Relaxed structures: HgZnSeTe

A uniaxial stress strained HgZnSeTe along [100]. Positive strain is tensile. Indices refer to the conventional cell of the ordered crystal (Pmn21). The atoms and the rest of the lattice relaxed, so that the only stress is the imposed one.

HgZnSeTe (Pmn21), relaxed in PBEsol (VASP):
{"group": "Pmn2_1", "cell": {"a": 4.272, "b": 8.666, "c": 6.044}, "sites": [["Hg", "2a", 0, 0.1452, 0.9782], ["Se", "2a", 0, 0.3997, 0.7317], ["Te", "2a", 0, 0.8566, 0.7746], ["Zn", "2a", 0, 0.6038, 0.0154]]}

HgZnSeTe (Pmn21), -1% uniaxial strain along [100], relaxed in r2SCAN (VASP):
{"group": "Pmn2_1", "cell": {"a": 4.256, "b": 8.745, "c": 6.117}, "sites": [["Hg", "2a", 0, 0.1441, 0.9752], ["Se", "2a", 0, 0.4006, 0.7334], ["Te", "2a", 0, 0.8556, 0.7758], ["Zn", "2a", 0, 0.6038, 0.0155]]}

HgZnSeTe (Pmn21), -1% uniaxial strain along [100], relaxed in PBEsol (VASP):
{"group": "Pmn2_1", "cell": {"a": 4.229, "b": 8.664, "c": 6.084}, "sites": [["Hg", "2a", 0, 0.1445, 0.9762], ["Se", "2a", 0, 0.3998, 0.7332], ["Te", "2a", 0, 0.8561, 0.775], ["Zn", "2a", 0, 0.6038, 0.0155]]}

HgZnSeTe (Pmn21), -0.5% uniaxial strain along [100], relaxed in r2SCAN (VASP):
{"group": "Pmn2_1", "cell": {"a": 4.277, "b": 8.748, "c": 6.096}, "sites": [["Hg", "2a", 0, 0.1449, 0.9767], ["Se", "2a", 0, 0.4005, 0.7324], ["Te", "2a", 0, 0.8561, 0.7759], ["Zn", "2a", 0, 0.6037, 0.015]]}

HgZnSeTe (Pmn21), -0.5% uniaxial strain along [100], relaxed in PBEsol (VASP):
{"group": "Pmn2_1", "cell": {"a": 4.251, "b": 8.665, "c": 6.064}, "sites": [["Hg", "2a", 0, 0.1448, 0.9772], ["Se", "2a", 0, 0.3998, 0.7324], ["Te", "2a", 0, 0.8563, 0.7748], ["Zn", "2a", 0, 0.6038, 0.0155]]}

HgZnSeTe (Pmn21), +0.5% uniaxial strain along [100], relaxed in r2SCAN (VASP):
{"group": "Pmn2_1", "cell": {"a": 4.32, "b": 8.751, "c": 6.055}, "sites": [["Hg", "2a", 0, 0.146, 0.9792], ["Se", "2a", 0, 0.4004, 0.7307], ["Te", "2a", 0, 0.8567, 0.7758], ["Zn", "2a", 0, 0.6035, 0.0144]]}

HgZnSeTe (Pmn21), +0.5% uniaxial strain along [100], relaxed in PBEsol (VASP):
{"group": "Pmn2_1", "cell": {"a": 4.293, "b": 8.668, "c": 6.024}, "sites": [["Hg", "2a", 0, 0.1455, 0.9792], ["Se", "2a", 0, 0.3996, 0.731], ["Te", "2a", 0, 0.8568, 0.7745], ["Zn", "2a", 0, 0.6037, 0.0154]]}

HgZnSeTe (Pmn21), +1% uniaxial strain along [100], relaxed in r2SCAN (VASP):
{"group": "Pmn2_1", "cell": {"a": 4.342, "b": 8.752, "c": 6.035}, "sites": [["Hg", "2a", 0, 0.1464, 0.9802], ["Se", "2a", 0, 0.4003, 0.7299], ["Te", "2a", 0, 0.8569, 0.7756], ["Zn", "2a", 0, 0.6035, 0.0143]]}

HgZnSeTe (Pmn21), +1% uniaxial strain along [100], relaxed in PBEsol (VASP):
{"group": "Pmn2_1", "cell": {"a": 4.315, "b": 8.669, "c": 6.003}, "sites": [["Hg", "2a", 0, 0.1459, 0.9802], ["Se", "2a", 0, 0.3996, 0.7302], ["Te", "2a", 0, 0.857, 0.7743], ["Zn", "2a", 0, 0.6036, 0.0153]]}

HgZnSeTe (Pmn21), +1% uniaxial strain along [100], other dimensions held, relaxed in r2SCAN (VASP):
{"group": "Pmn2_1", "cell": {"a": 4.342, "b": 8.75, "c": 6.076}, "sites": [["Hg", "2a", 0, 0.146, 0.9806], ["Se", "2a", 0, 0.4001, 0.7302], ["Te", "2a", 0, 0.8568, 0.7753], ["Zn", "2a", 0, 0.6033, 0.0139]]}

HgZnSeTe (Pmn21), +1% uniaxial strain along [100], other dimensions held, relaxed in PBEsol (VASP):
{"group": "Pmn2_1", "cell": {"a": 4.315, "b": 8.666, "c": 6.044}, "sites": [["Hg", "2a", 0, 0.1454, 0.9804], ["Se", "2a", 0, 0.3993, 0.7307], ["Te", "2a", 0, 0.8567, 0.7737], ["Zn", "2a", 0, 0.6035, 0.0152]]}
